Relaxed structures: Rh2Cu2Zn3

Films of Rh2Cu2Zn3 with (0001) faces were cut to different thicknesses. Each has the bulk's composition, and bare surfaces. Indices refer to the conventional cell of the ordered crystal (R-3m). The in-plane lattice was held at the bulk's, and all atoms relaxed.

Rh2Cu2Zn3 (R-3m), relaxed in r2SCAN+SOC:
{"group": "R-3m", "cell": {"a": 4.15, "c": 18.151}, "sites": [["Cu", "6c", 0, 0, 0.1401], ["Rh", "6c", 0, 0, 0.2842], ["Zn", "3a", 0, 0, 0], ["Zn", "6c", 0, 0, 0.4295]]}

The (0001) surface of Rh2Cu2Zn3 (R-3m), 6.0 Å film, relaxed in r2SCAN:
7
Lattice="4.1494 0 0 -2.0747 3.5935 0 0 0 18.0565" pbc="T T F"
Cu 0 2.396 6.661
Zn 2.075 1.198 7.244
Rh 0 0 8.018
Zn 0 2.396 9.028
Rh 2.075 1.198 10.039
Zn 0 0 10.813
Cu 0 2.396 11.395

The (0001) surface of Rh2Cu2Zn3 (R-3m), 6.0 Å film, relaxed in PBEsol:
7
Lattice="4.1357 0 0 -2.0678 3.5816 0 0 0 18.0565" pbc="T T F"
Cu 0 2.388 6.673
Zn 2.068 1.194 7.238
Rh 0 0 8.033
Zn 0 2.388 9.028
Rh 2.068 1.194 10.023
Zn 0 0 10.818
Cu 0 2.388 11.384

The (0001) surface of Rh2Cu2Zn3 (R-3m), 6.0 Å film, relaxed in r2SCAN+SOC:
7
Lattice="4.1499 0 0 -2.0749 3.5939 0 0 0 18.0565" pbc="T T F"
Cu 0 2.396 6.662
Zn 2.075 1.198 7.243
Rh 0 0 8.018
Zn 0 2.396 9.028
Rh 2.075 1.198 10.038
Zn 0 0 10.814
Cu 0 2.396 11.395

The (0001) surface of Rh2Cu2Zn3 (R-3m), 12.0 Å film, relaxed in r2SCAN:
14
Lattice="4.1494 0 0 -2.0747 3.5935 0 0 0 24.075" pbc="T T F"
Cu 0 2.396 6.692
Zn 2.075 1.198 7.186
Rh 0 0 8.041
Zn 0 2.396 9.075
Rh 2.075 1.198 9.911
Zn 0 0 10.73
Cu 0 2.396 11.56
Cu 2.075 1.198 12.515
Zn 0 0 13.345
Rh 0 2.396 14.164
Zn 2.075 1.198 15
Rh 0 0 16.034
Zn 0 2.396 16.889
Cu 2.075 1.198 17.383

The (0001) surface of Rh2Cu2Zn3 (R-3m), 12.0 Å film, relaxed in PBEsol:
14
Lattice="4.1357 0 0 -2.0678 3.5816 0 0 0 24.075" pbc="T T F"
Cu 0 2.388 6.724
Zn 2.068 1.194 7.199
Rh 0 0 8.071
Zn 0 2.388 9.095
Rh 2.068 1.194 9.913
Zn 0 0 10.743
Cu 0 2.388 11.566
Cu 2.068 1.194 12.509
Zn 0 0 13.332
Rh 0 2.388 14.162
Zn 2.068 1.194 14.98
Rh 0 0 16.004
Zn 0 2.388 16.876
Cu 2.068 1.194 17.351

The (0001) surface of Rh2Cu2Zn3 (R-3m), 12.0 Å film, relaxed in r2SCAN+SOC:
14
Lattice="4.1499 0 0 -2.0749 3.5939 0 0 0 24.075" pbc="T T F"
Cu 0 2.396 6.693
Zn 2.075 1.198 7.186
Rh 0 0 8.041
Zn 0 2.396 9.076
Rh 2.075 1.198 9.911
Zn 0 0 10.731
Cu 0 2.396 11.56
Cu 2.075 1.198 12.515
Zn 0 0 13.344
Rh 0 2.396 14.164
Zn 2.075 1.198 14.999
Rh 0 0 16.034
Zn 0 2.396 16.889
Cu 2.075 1.198 17.382

The (0001) surface of Rh2Cu2Zn3 (R-3m), 18.1 Å film, relaxed in r2SCAN:
21
Lattice="4.1494 0 0 -2.0747 3.5935 0 0 0 30.0935" pbc="T T F"
Cu 0 2.396 6.684
Zn 2.075 1.198 7.173
Rh 0 0 8.026
Zn 0 2.396 9.068
Rh 2.075 1.198 9.891
Zn 0 0 10.707
Cu 0 2.396 11.558
Cu 2.075 1.198 12.521
Zn 0 0 13.295
Rh 0 2.396 14.155
Zn 2.075 1.198 15.047
Rh 0 0 15.939
Zn 0 2.396 16.798
Cu 2.075 1.198 17.573
Cu 0 0 18.536
Zn 0 2.396 19.387
Rh 2.075 1.198 20.203
Zn 0 0 21.026
Rh 0 2.396 22.068
Zn 2.075 1.198 22.92
Cu 0 0 23.41

The (0001) surface of Rh2Cu2Zn3 (R-3m), 18.1 Å film, relaxed in PBEsol:
21
Lattice="4.1357 0 0 -2.0678 3.5816 0 0 0 30.0935" pbc="T T F"
Cu 0 2.388 6.731
Zn 2.068 1.194 7.202
Rh 0 0 8.071
Zn 0 2.388 9.103
Rh 2.068 1.194 9.911
Zn 0 0 10.734
Cu 0 2.388 11.579
Cu 2.068 1.194 12.533
Zn 0 0 13.297
Rh 0 2.388 14.168
Zn 2.068 1.194 15.047
Rh 0 0 15.926
Zn 0 2.388 16.796
Cu 2.068 1.194 17.56
Cu 0 0 18.514
Zn 0 2.388 19.359
Rh 2.068 1.194 20.182
Zn 0 0 20.991
Rh 0 2.388 22.022
Zn 2.068 1.194 22.891
Cu 0 0 23.362

The (0001) surface of Rh2Cu2Zn3 (R-3m), 18.1 Å film, relaxed in r2SCAN+SOC:
21
Lattice="4.1499 0 0 -2.0749 3.5939 0 0 0 30.0935" pbc="T T F"
Cu 0 2.396 6.684
Zn 2.075 1.198 7.173
Rh 0 0 8.026
Zn 0 2.396 9.068
Rh 2.075 1.198 9.891
Zn 0 0 10.707
Cu 0 2.396 11.558
Cu 2.075 1.198 12.521
Zn 0 0 13.294
Rh 0 2.396 14.155
Zn 2.075 1.198 15.047
Rh 0 0 15.939
Zn 0 2.396 16.799
Cu 2.075 1.198 17.572
Cu 0 0 18.535
Zn 0 2.396 19.386
Rh 2.075 1.198 20.203
Zn 0 0 21.026
Rh 0 2.396 22.067
Zn 2.075 1.198 22.921
Cu 0 0 23.409
